Relaxed structures: Zr3Ga3Al2

Biaxial strain was applied to Zr3Ga3Al2 in the (100) plane. Positive strain is tensile. Indices refer to the conventional cell of the ordered crystal (Pmmm). On the tetragonal axes of the simpler crystal in which Al and Zr aren't told apart, (100) is of the type {100}. The atoms and the rest of the lattice relaxed, so that the only stress is the imposed one.

Zr3Ga3Al2 (Pmmm), relaxed in r2SCAN-L (VASP):
{"group": "Pmmm", "cell": {"a": 4.019, "b": 4.198, "c": 8.595}, "sites": [["Al", "2r", 0, 0.5, 0.2393], ["Ga", "1c", 0, 0, 0.5], ["Ga", "1f", 0.5, 0.5, 0], ["Ga", "1h", 0.5, 0.5, 0.5], ["Zr", "1a", 0, 0, 0], ["Zr", "2s", 0.5, 0, 0.2761]]}

Zr3Ga3Al2 (Pmmm), -0.75% biaxial strain in the (100) plane, relaxed in r2SCAN (our DFT code):
{"group": "Pmmm", "cell": {"a": 4.043, "b": 4.172, "c": 8.522}, "sites": [["Al", "2r", 0, 0.5, 0.2417], ["Ga", "1c", 0, 0, 0.5], ["Ga", "1f", 0.5, 0.5, 0], ["Ga", "1h", 0.5, 0.5, 0.5], ["Zr", "1a", 0, 0, 0], ["Zr", "2s", 0.5, 0, 0.2757]]}

Zr3Ga3Al2 (Pmmm), -0.75% biaxial strain in the (100) plane, relaxed in PBEsol (our DFT code):
{"group": "Pmmm", "cell": {"a": 4.015, "b": 4.138, "c": 8.468}, "sites": [["Al", "2r", 0, 0.5, 0.2422], ["Ga", "1c", 0, 0, 0.5], ["Ga", "1f", 0.5, 0.5, 0], ["Ga", "1h", 0.5, 0.5, 0.5], ["Zr", "1a", 0, 0, 0], ["Zr", "2s", 0.5, 0, 0.2749]]}

Zr3Ga3Al2 (Pmmm), -0.75% biaxial strain in the (100) plane, relaxed in r2SCAN-L (VASP):
{"group": "Pmmm", "cell": {"a": 4.043, "b": 4.166, "c": 8.531}, "sites": [["Al", "2r", 0, 0.5, 0.2405], ["Ga", "1c", 0, 0, 0.5], ["Ga", "1f", 0.5, 0.5, 0], ["Ga", "1h", 0.5, 0.5, 0.5], ["Zr", "1a", 0, 0, 0], ["Zr", "2s", 0.5, 0, 0.2756]]}

Zr3Ga3Al2 (Pmmm), -0.75% biaxial strain in the (100) plane, relaxed in HSE06 (our DFT code):
{"group": "Pmmm", "cell": {"a": 4.052, "b": 4.174, "c": 8.514}, "sites": [["Al", "2r", 0, 0.5, 0.2409], ["Ga", "1c", 0, 0, 0.5], ["Ga", "1f", 0.5, 0.5, 0], ["Ga", "1h", 0.5, 0.5, 0.5], ["Zr", "1a", 0, 0, 0], ["Zr", "2s", 0.5, 0, 0.2749]]}

Zr3Ga3Al2 (Pmmm), +0.75% biaxial strain in the (100) plane, relaxed in r2SCAN (our DFT code):
{"group": "Pmmm", "cell": {"a": 3.997, "b": 4.235, "c": 8.651}, "sites": [["Al", "2r", 0, 0.5, 0.2386], ["Ga", "1c", 0, 0, 0.5], ["Ga", "1f", 0.5, 0.5, 0], ["Ga", "1h", 0.5, 0.5, 0.5], ["Zr", "1a", 0, 0, 0], ["Zr", "2s", 0.5, 0, 0.2766]]}

Zr3Ga3Al2 (Pmmm), +0.75% biaxial strain in the (100) plane, relaxed in PBEsol (our DFT code):
{"group": "Pmmm", "cell": {"a": 3.964, "b": 4.2, "c": 8.596}, "sites": [["Al", "2r", 0, 0.5, 0.2396], ["Ga", "1c", 0, 0, 0.5], ["Ga", "1f", 0.5, 0.5, 0], ["Ga", "1h", 0.5, 0.5, 0.5], ["Zr", "1a", 0, 0, 0], ["Zr", "2s", 0.5, 0, 0.2758]]}

Zr3Ga3Al2 (Pmmm), +0.75% biaxial strain in the (100) plane, relaxed in r2SCAN-L (VASP):
{"group": "Pmmm", "cell": {"a": 3.995, "b": 4.229, "c": 8.66}, "sites": [["Al", "2r", 0, 0.5, 0.2377], ["Ga", "1c", 0, 0, 0.5], ["Ga", "1f", 0.5, 0.5, 0], ["Ga", "1h", 0.5, 0.5, 0.5], ["Zr", "1a", 0, 0, 0], ["Zr", "2s", 0.5, 0, 0.2765]]}

Zr3Ga3Al2 (Pmmm), +0.75% biaxial strain in the (100) plane, relaxed in HSE06 (our DFT code):
{"group": "Pmmm", "cell": {"a": 3.996, "b": 4.237, "c": 8.642}, "sites": [["Al", "2r", 0, 0.5, 0.2378], ["Ga", "1c", 0, 0, 0.5], ["Ga", "1f", 0.5, 0.5, 0], ["Ga", "1h", 0.5, 0.5, 0.5], ["Zr", "1a", 0, 0, 0], ["Zr", "2s", 0.5, 0, 0.2763]]}

Zr3Ga3Al2 (Pmmm), +1.5% biaxial strain in the (100) plane, relaxed in r2SCAN (our DFT code):
{"group": "Pmmm", "cell": {"a": 3.971, "b": 4.267, "c": 8.715}, "sites": [["Al", "2r", 0, 0.5, 0.2373], ["Ga", "1c", 0, 0, 0.5], ["Ga", "1f", 0.5, 0.5, 0], ["Ga", "1h", 0.5, 0.5, 0.5], ["Zr", "1a", 0, 0, 0], ["Zr", "2s", 0.5, 0, 0.277]]}

Zr3Ga3Al2 (Pmmm), +1.5% biaxial strain in the (100) plane, relaxed in PBEsol (our DFT code):
{"group": "Pmmm", "cell": {"a": 3.937, "b": 4.231, "c": 8.66}, "sites": [["Al", "2r", 0, 0.5, 0.2384], ["Ga", "1c", 0, 0, 0.5], ["Ga", "1f", 0.5, 0.5, 0], ["Ga", "1h", 0.5, 0.5, 0.5], ["Zr", "1a", 0, 0, 0], ["Zr", "2s", 0.5, 0, 0.2763]]}

Zr3Ga3Al2 (Pmmm), +1.5% biaxial strain in the (100) plane, relaxed in r2SCAN-L (VASP):
{"group": "Pmmm", "cell": {"a": 3.967, "b": 4.261, "c": 8.724}, "sites": [["Al", "2r", 0, 0.5, 0.2354], ["Ga", "1c", 0, 0, 0.5], ["Ga", "1f", 0.5, 0.5, 0], ["Ga", "1h", 0.5, 0.5, 0.5], ["Zr", "1a", 0, 0, 0], ["Zr", "2s", 0.5, 0, 0.2769]]}

Zr3Ga3Al2 (Pmmm), +1.5% biaxial strain in the (100) plane, relaxed in HSE06 (our DFT code):
{"group": "Pmmm", "cell": {"a": 3.968, "b": 4.269, "c": 8.707}, "sites": [["Al", "2r", 0, 0.5, 0.2366], ["Ga", "1c", 0, 0, 0.5], ["Ga", "1f", 0.5, 0.5, 0], ["Ga", "1h", 0.5, 0.5, 0.5], ["Zr", "1a", 0, 0, 0], ["Zr", "2s", 0.5, 0, 0.2768]]}

Zr3Ga3Al2 (Pmmm), +1.5% biaxial strain in the (100) plane, other dimensions held, relaxed in r2SCAN (our DFT code):
{"group": "Pmmm", "cell": {"a": 4.02, "b": 4.267, "c": 8.715}, "sites": [["Al", "2r", 0, 0.5, 0.2373], ["Ga", "1c", 0, 0, 0.5], ["Ga", "1f", 0.5, 0.5, 0], ["Ga", "1h", 0.5, 0.5, 0.5], ["Zr", "1a", 0, 0, 0], ["Zr", "2s", 0.5, 0, 0.277]]}

Zr3Ga3Al2 (Pmmm), +1.5% biaxial strain in the (100) plane, other dimensions held, relaxed in PBEsol (our DFT code):
{"group": "Pmmm", "cell": {"a": 3.991, "b": 4.231, "c": 8.66}, "sites": [["Al", "2r", 0, 0.5, 0.2384], ["Ga", "1c", 0, 0, 0.5], ["Ga", "1f", 0.5, 0.5, 0], ["Ga", "1h", 0.5, 0.5, 0.5], ["Zr", "1a", 0, 0, 0], ["Zr", "2s", 0.5, 0, 0.2763]]}

Zr3Ga3Al2 (Pmmm), +1.5% biaxial strain in the (100) plane, other dimensions held, relaxed in r2SCAN-L (VASP):
{"group": "Pmmm", "cell": {"a": 4.019, "b": 4.261, "c": 8.724}, "sites": [["Al", "2r", 0, 0.5, 0.2355], ["Ga", "1c", 0, 0, 0.5], ["Ga", "1f", 0.5, 0.5, 0], ["Ga", "1h", 0.5, 0.5, 0.5], ["Zr", "1a", 0, 0, 0], ["Zr", "2s", 0.5, 0, 0.277]]}

Zr3Ga3Al2 (Pmmm), +1.5% biaxial strain in the (100) plane, other dimensions held, relaxed in HSE06 (our DFT code):
{"group": "Pmmm", "cell": {"a": 4.026, "b": 4.269, "c": 8.707}, "sites": [["Al", "2r", 0, 0.5, 0.2367], ["Ga", "1c", 0, 0, 0.5], ["Ga", "1f", 0.5, 0.5, 0], ["Ga", "1h", 0.5, 0.5, 0.5], ["Zr", "1a", 0, 0, 0], ["Zr", "2s", 0.5, 0, 0.2767]]}
